Relaxed structures: CrNi7

One point defect at a time was put into CrNi7: Cr vacancy; Ni vacancy (next to 2 Cr and 10 Ni); C interstitial. The perfect cell has 32 atoms. Its lattice was held, and the atoms relaxed.

A neutral Cr vacancy in CrNi7 (Fm-3m), 32-atom cell, spin-polarized, relaxed in PBEsol:
{"group": "Pm-3m", "cell": {"a": 6.959}, "sites": [["Cr", "3c", 0, 0.5, 0.5], ["Ni", "1b", 0.5, 0.5, 0.5], ["Ni", "3d", 0, 0, 0.5], ["Ni", "12i", 0, 0.2483, 0.2483], ["Ni", "12j", 0.2494, 0.2494, 0.5]]}

A neutral Cr vacancy in CrNi7 (Fm-3m), 32-atom cell, spin-polarized, relaxed in r2SCAN (doubtful):
{"group": "Pm-3m", "cell": {"a": 7.019}, "sites": [["Cr", "3c", 0, 0.5, 0.5], ["Ni", "1b", 0.5, 0.5, 0.5], ["Ni", "3d", 0, 0, 0.5], ["Ni", "12i", 0, 0.2457, 0.2457], ["Ni", "12j", 0.2489, 0.2489, 0.5]]}

A neutral Ni vacancy (next to 2 Cr and 10 Ni) in CrNi7 (Fm-3m), 32-atom cell, spin-polarized, relaxed in PBEsol:
{"group": "Cmmm", "cell": {"a": 9.842, "b": 9.842, "c": 6.959}, "sites": [["Cr", "4h", 0.2499, 0.5, 0.5], ["Cr", "4i", 0, 0.2435, 0], ["Ni", "2b", 0, 0.5, 0], ["Ni", "2c", 0, 0.5, 0.5], ["Ni", "2d", 0, 0, 0.5], ["Ni", "4e", 0.25, 0.25, 0], ["Ni", "4f", 0.25, 0.25, 0.5], ["Ni", "4g", 0.2461, 0, 0], ["Ni", "4j", 0, 0.2495, 0.5], ["Ni", "16r", 0.1237, 0.1239, 0.2483], ["Ni", "16r", 0.1256, 0.3748, 0.2492]]}

A neutral Ni vacancy (next to 2 Cr and 10 Ni) in CrNi7 (Fm-3m), 32-atom cell, spin-polarized, relaxed in r2SCAN (doubtful):
{"group": "Cmmm", "cell": {"a": 9.926, "b": 9.926, "c": 7.019}, "sites": [["Cr", "4h", 0.2483, 0.5, 0.5], ["Cr", "4i", 0, 0.2396, 0], ["Ni", "2b", 0, 0.5, 0], ["Ni", "2c", 0, 0.5, 0.5], ["Ni", "2d", 0, 0, 0.5], ["Ni", "4e", 0.25, 0.25, 0], ["Ni", "4f", 0.25, 0.25, 0.5], ["Ni", "4g", 0.2467, 0, 0], ["Ni", "4j", 0, 0.2504, 0.5], ["Ni", "16r", 0.1249, 0.1236, 0.252], ["Ni", "16r", 0.125, 0.3746, 0.2481]]}

A neutral C interstitial in CrNi7 (Fm-3m), 32-atom cell, spin-polarized, relaxed in PBEsol:
{"group": "P4mm", "cell": {"a": 6.959, "c": 6.959}, "sites": [["C", "1b", 0.5, 0.5, 0.7444], ["Cr", "1a", 0, 0, 0.0005], ["Cr", "1b", 0.5, 0.5, 0.0197], ["Cr", "2c", 0, 0.5, 0.4974], ["Ni", "1a", 0, 0, 0.5], ["Ni", "1b", 0.5, 0.5, 0.4841], ["Ni", "2c", 0, 0.5, 0.0034], ["Ni", "4d", 0.2473, 0.2473, 0.0027], ["Ni", "4d", 0.2475, 0.2475, 0.4972], ["Ni", "4e", 0, 0.247, 0.7504], ["Ni", "4e", 0, 0.2489, 0.2503], ["Ni", "4f", 0.2367, 0.5, 0.7516], ["Ni", "4f", 0.246, 0.5, 0.2477]]}

A neutral C interstitial in CrNi7 (Fm-3m), 32-atom cell, spin-polarized, relaxed in r2SCAN (doubtful):
{"group": "P4mm", "cell": {"a": 7.019, "c": 7.019}, "sites": [["C", "1b", 0.5, 0.5, 0.7361], ["Cr", "1a", 0, 0, 0.0009], ["Cr", "1b", 0.5, 0.5, 0.0171], ["Cr", "2c", 0, 0.5, 0.498], ["Ni", "1a", 0, 0, 0.5005], ["Ni", "1b", 0.5, 0.5, 0.4782], ["Ni", "2c", 0, 0.5, 0.0047], ["Ni", "4d", 0.247, 0.247, 0.0026], ["Ni", "4d", 0.2471, 0.2471, 0.4976], ["Ni", "4e", 0, 0.248, 0.7505], ["Ni", "4e", 0, 0.2487, 0.2507], ["Ni", "4f", 0.2388, 0.5, 0.7531], ["Ni", "4f", 0.245, 0.5, 0.2485]]}
